Relaxed structures: Ga2Al5P4Bi3

In Ga2Al5P4Bi3, every P atom was replaced by N or As. Each began in the structure of Ga2Al5P4Bi3, and the atoms and the lattice relaxed within its symmetry.

Ga2Al5P4Bi3 (R3m), relaxed in r2SCAN (our DFT code):
{"group": "R3m", "cell": {"a": 4.122, "c": 71.343}, "sites": [["Al", "3a", 0, 0, 0.1364], ["Al", "3a", 0, 0, 0.2871], ["Al", "3a", 0, 0, 0.4269], ["Al", "3a", 0, 0, 0.7172], ["Al", "3a", 0, 0, 0.8571], ["Bi", "3a", 0, 0, 0.2488], ["Bi", "3a", 0, 0, 0.8189], ["Bi", "3a", 0, 0, 0.9695], ["Ga", "3a", 0, 0, 0.0077], ["Ga", "3a", 0, 0, 0.5664], ["P", "3a", 0, 0, 0.1032], ["P", "3a", 0, 0, 0.3935], ["P", "3a", 0, 0, 0.5333], ["P", "3a", 0, 0, 0.684]]}

Ga2Al5P4Bi3 (R3m), relaxed in PBEsol (our DFT code):
{"group": "R3m", "cell": {"a": 4.104, "c": 71.281}, "sites": [["Al", "3a", 0, 0, 0.1359], ["Al", "3a", 0, 0, 0.2872], ["Al", "3a", 0, 0, 0.4267], ["Al", "3a", 0, 0, 0.7175], ["Al", "3a", 0, 0, 0.857], ["Bi", "3a", 0, 0, 0.2489], ["Bi", "3a", 0, 0, 0.8189], ["Bi", "3a", 0, 0, 0.9699], ["Ga", "3a", 0, 0, 0.0083], ["Ga", "3a", 0, 0, 0.5662], ["P", "3a", 0, 0, 0.1028], ["P", "3a", 0, 0, 0.3934], ["P", "3a", 0, 0, 0.5331], ["P", "3a", 0, 0, 0.6842]]}

Ga2Al5P4Bi3 (R3m), relaxed in optPBE-vdW (VASP):
{"group": "R3m", "cell": {"a": 4.166, "c": 72.304}, "sites": [["Al", "3a", 0, 0, 0.1432], ["Al", "3a", 0, 0, 0.2826], ["Al", "3a", 0, 0, 0.5732], ["Al", "3a", 0, 0, 0.7128], ["Al", "3a", 0, 0, 0.8639], ["Bi", "3a", 0, 0, 0.0303], ["Bi", "3a", 0, 0, 0.1813], ["Bi", "3a", 0, 0, 0.7511], ["Ga", "3a", 0, 0, 0.4339], ["Ga", "3a", 0, 0, 0.9918], ["P", "3a", 0, 0, 0.3156], ["P", "3a", 0, 0, 0.4671], ["P", "3a", 0, 0, 0.6063], ["P", "3a", 0, 0, 0.8969]]}

Ga2Al5P4Bi3 (R3m), relaxed in r2SCAN+SOC (our DFT code):
{"group": "R3m", "cell": {"a": 4.116, "c": 71.483}, "sites": [["Al", "3a", 0, 0, 0.1362], ["Al", "3a", 0, 0, 0.2871], ["Al", "3a", 0, 0, 0.4268], ["Al", "3a", 0, 0, 0.7173], ["Al", "3a", 0, 0, 0.857], ["Bi", "3a", 0, 0, 0.2489], ["Bi", "3a", 0, 0, 0.8189], ["Bi", "3a", 0, 0, 0.9696], ["Ga", "3a", 0, 0, 0.008], ["Ga", "3a", 0, 0, 0.5663], ["P", "3a", 0, 0, 0.1031], ["P", "3a", 0, 0, 0.3935], ["P", "3a", 0, 0, 0.5332], ["P", "3a", 0, 0, 0.6841]]}

Ga2Al5N4Bi3 (R3m), unstable to distortion according to a learned potential, relaxed in PBEsol (our DFT code):
{"group": "R3m", "cell": {"a": 3.151, "c": 84.276}, "sites": [["Al", "3a", 0, 0, 0.147], ["Al", "3a", 0, 0, 0.2777], ["Al", "3a", 0, 0, 0.5812], ["Al", "3a", 0, 0, 0.712], ["Al", "3a", 0, 0, 0.8849], ["Bi", "3a", 0, 0, 0.0082], ["Bi", "3a", 0, 0, 0.1817], ["Bi", "3a", 0, 0, 0.7465], ["Ga", "3a", 0, 0, 0.4498], ["Ga", "3a", 0, 0, 0.975], ["N", "3a", 0, 0, 0.3001], ["N", "3a", 0, 0, 0.4746], ["N", "3a", 0, 0, 0.6038], ["N", "3a", 0, 0, 0.9076]]}

Ga2Al5As4Bi3 (R3m), relaxed in PBEsol (our DFT code):
{"group": "R3m", "cell": {"a": 4.206, "c": 72.521}, "sites": [["Al", "3a", 0, 0, 0.138], ["Al", "3a", 0, 0, 0.2868], ["Al", "3a", 0, 0, 0.4273], ["Al", "3a", 0, 0, 0.7166], ["Al", "3a", 0, 0, 0.8572], ["As", "3a", 0, 0, 0.104], ["As", "3a", 0, 0, 0.3933], ["As", "3a", 0, 0, 0.5338], ["As", "3a", 0, 0, 0.6826], ["Bi", "3a", 0, 0, 0.2491], ["Bi", "3a", 0, 0, 0.8195], ["Bi", "3a", 0, 0, 0.9683], ["Ga", "3a", 0, 0, 0.0059], ["Ga", "3a", 0, 0, 0.5676]]}

Ga2Al5As4Bi3 (R3m), relaxed in optPBE-vdW (VASP):
{"group": "R3m", "cell": {"a": 4.275, "c": 73.696}, "sites": [["Al", "3a", 0, 0, 0.138], ["Al", "3a", 0, 0, 0.2868], ["Al", "3a", 0, 0, 0.4274], ["Al", "3a", 0, 0, 0.7167], ["Al", "3a", 0, 0, 0.8569], ["As", "3a", 0, 0, 0.1042], ["As", "3a", 0, 0, 0.3935], ["As", "3a", 0, 0, 0.5336], ["As", "3a", 0, 0, 0.6828], ["Bi", "3a", 0, 0, 0.2492], ["Bi", "3a", 0, 0, 0.8193], ["Bi", "3a", 0, 0, 0.968], ["Ga", "3a", 0, 0, 0.0058], ["Ga", "3a", 0, 0, 0.5676]]}

Ga2Al5As4Bi3 (R3m), relaxed in r2SCAN+SOC (our DFT code):
{"group": "R3m", "cell": {"a": 4.212, "c": 72.729}, "sites": [["Al", "3a", 0, 0, 0.138], ["Al", "3a", 0, 0, 0.2868], ["Al", "3a", 0, 0, 0.4273], ["Al", "3a", 0, 0, 0.7165], ["Al", "3a", 0, 0, 0.8571], ["As", "3a", 0, 0, 0.1041], ["As", "3a", 0, 0, 0.3934], ["As", "3a", 0, 0, 0.5338], ["As", "3a", 0, 0, 0.6826], ["Bi", "3a", 0, 0, 0.2492], ["Bi", "3a", 0, 0, 0.8195], ["Bi", "3a", 0, 0, 0.9682], ["Ga", "3a", 0, 0, 0.0059], ["Ga", "3a", 0, 0, 0.5677]]}

Ga2Al5As4Bi3 (R3m), held on the lattice of Ga2Al5P4Bi3, relaxed in r2SCAN (our DFT code):
{"group": "R3m", "cell": {"a": 4.122, "c": 71.336}, "sites": [["Al", "3a", 0, 0, 0.1428], ["Al", "3a", 0, 0, 0.2835], ["Al", "3a", 0, 0, 0.5727], ["Al", "3a", 0, 0, 0.7133], ["Al", "3a", 0, 0, 0.8621], ["As", "3a", 0, 0, 0.3175], ["As", "3a", 0, 0, 0.4663], ["As", "3a", 0, 0, 0.6067], ["As", "3a", 0, 0, 0.896], ["Bi", "3a", 0, 0, 0.0316], ["Bi", "3a", 0, 0, 0.1803], ["Bi", "3a", 0, 0, 0.7508], ["Ga", "3a", 0, 0, 0.4324], ["Ga", "3a", 0, 0, 0.9941]]}

Ga2Al5As4Bi3 (R3m), held on the lattice of Ga2Al5P4Bi3, relaxed in PBEsol (our DFT code):
{"group": "R3m", "cell": {"a": 4.104, "c": 71.281}, "sites": [["Al", "3a", 0, 0, 0.1429], ["Al", "3a", 0, 0, 0.2834], ["Al", "3a", 0, 0, 0.5728], ["Al", "3a", 0, 0, 0.7133], ["Al", "3a", 0, 0, 0.8623], ["As", "3a", 0, 0, 0.3174], ["As", "3a", 0, 0, 0.4663], ["As", "3a", 0, 0, 0.6068], ["As", "3a", 0, 0, 0.8962], ["Bi", "3a", 0, 0, 0.0314], ["Bi", "3a", 0, 0, 0.1803], ["Bi", "3a", 0, 0, 0.7507], ["Ga", "3a", 0, 0, 0.4325], ["Ga", "3a", 0, 0, 0.9939]]}
